Relaxed structures: BaFe2S3

In BaFe2S3, every Fe atom was replaced by Mg, Cu or Sn. Each began in the structure of BaFe2S3, and the atoms and the lattice relaxed within its symmetry.

BaCu2S3 (Cmcm), held on the lattice of BaFe2S3, relaxed in PBEsol (VASP):
{"group": "Cmcm", "cell": {"a": 8.59, "b": 10.381, "c": 5.108}, "sites": [["Ba", "4c", 0, 0.3252, 0.25], ["Cu", "8e", 0.1569, 0, 0], ["S", "4c", 0, 0.1275, 0.75], ["S", "8g", 0.2032, 0.3687, 0.75]]}
